Crystal record: Ag3YGa2Se6 (I-4)

This crystal was derived from Ag3InGa2Se6 (I-4) by replacing In by Y.

Method
The geometry is from HSE06 (420 eV cutoff) under symmetry constraints. Values from r2SCAN and the machine-learned potential PET-MAD-S 1.6 follow a separate relaxation.

Computing times, on virtual CPUs of a shared AMD EPYC server
Method | k-points | One run
HSE06 | 4×4×4 | 2.2 min on 16 CPUs
r2SCAN | 4×4×4 | 2.5 min on 2 CPUs
r2SCAN+D3(BJ) | 4×4×4 | 1.7 min on 2 CPUs
PET-MAD-S 1.6 | n/a | 1.1 s on 1 CPU
One run is the wall time to compute the 24-atom cell from scratch, at fixed geometry with those k-points, plus any analysis of its bands, orbitals and charges, which differs between methods.

Structure
{"space_group": "I-4 (No. 82)", "abc_angstrom": [6.051, 6.051, 35.332], "angles": [90, 90, 90], "sites": [["Ga", "2b", 0, 0, 0.5], ["Ga", "2d", 0.5, 0, 0.25], ["Ga", "4f", 0, 0.5, 0.0768], ["Se", "8g", 0.2508, 0.2793, 0.0388], ["Se", "8g", 0.2292, 0.2732, 0.3826], ["Se", "8g", 0.2787, 0.2394, 0.2103], ["Ag", "2a", 0, 0, 0], ["Ag", "2c", 0, 0.5, 0.25], ["Ag", "4e", 0, 0, 0.338], ["Ag", "4f", 0.5, 0, 0.0802], ["Y", "4e", 0, 0, 0.1653]]}

Properties
Property | HSE06 | r2SCAN | PET-MAD-S 1.6
Band gap (eV) | 1.84 | 1.28 | n/a
Formation energy (eV/atom) | −0.795 | −0.762 | −0.759
Volume per atom (Å³) | 26.95 | 26.67 | 26.62
Bulk modulus (GPa) | n/a | n/a | 50
Harmonic-mean electron mass (m_e) | n/a | 0.186 | n/a
Harmonic-mean hole mass (m_e) | n/a | 1.65 | n/a

In HSE06 the gap is indirect. PBEsol in a DFT program disagrees on the band gap, giving 0.78 eV.

Stability
At 0 K, PET-MAD-S 1.6 finds no imaginary vibration at the zone centre.